Relaxed structures: TiNbSi4

One point defect at a time was put into TiNbSi4: Ti vacancy; Si-on-Nb antisite. The perfect cell has 36 atoms. Its lattice was held, and the atoms relaxed.

A neutral Ti vacancy in TiNbSi4 (F222), 36-atom cell, relaxed in PBE (VASP):
{"group": "C222", "cell": {"a": 8.638, "b": 14.454, "c": 8.331}, "sites": [["Nb", "4k", 0.25, 0.25, 0.2545], ["Nb", "8l", 0.248, 0.0839, 0.7525], ["Si", "4i", 0, 0, 0.3457], ["Si", "4j", 0, 0.5, 0.1538], ["Si", "4k", 0.25, 0.25, 0.5887], ["Si", "4k", 0.25, 0.25, 0.9123], ["Si", "8l", 0.0002, 0.1672, 0.1585], ["Si", "8l", 0.0018, 0.3348, 0.6576], ["Si", "8l", 0.2428, 0.4225, 0.4224], ["Si", "8l", 0.2491, 0.4165, 0.0912], ["Ti", "2a", 0, 0, 0], ["Ti", "4g", 0, 0.3333, 0], ["Ti", "4h", 0, 0.1662, 0.5]]}

A neutral Si-on-Nb antisite in TiNbSi4 (F222), 36-atom cell, relaxed in PBE (VASP):
{"group": "C222", "cell": {"a": 8.638, "b": 14.454, "c": 8.331}, "sites": [["Nb", "2b", 0, 0.5, 0], ["Nb", "4g", 0, 0.1665, 0], ["Nb", "4h", 0, 0.3329, 0.5], ["Si", "2d", 0, 0, 0.5], ["Si", "4i", 0, 0, 0.1519], ["Si", "4j", 0, 0.5, 0.3407], ["Si", "4k", 0.25, 0.25, 0.5947], ["Si", "4k", 0.25, 0.25, 0.9048], ["Si", "8l", 0.0004, 0.169, 0.6662], ["Si", "8l", 0.0014, 0.334, 0.8367], ["Si", "8l", 0.248, 0.0813, 0.412], ["Si", "8l", 0.2499, 0.0831, 0.0973], ["Ti", "4k", 0.25, 0.25, 0.2507], ["Ti", "8l", 0.2487, 0.0836, 0.7489]]}
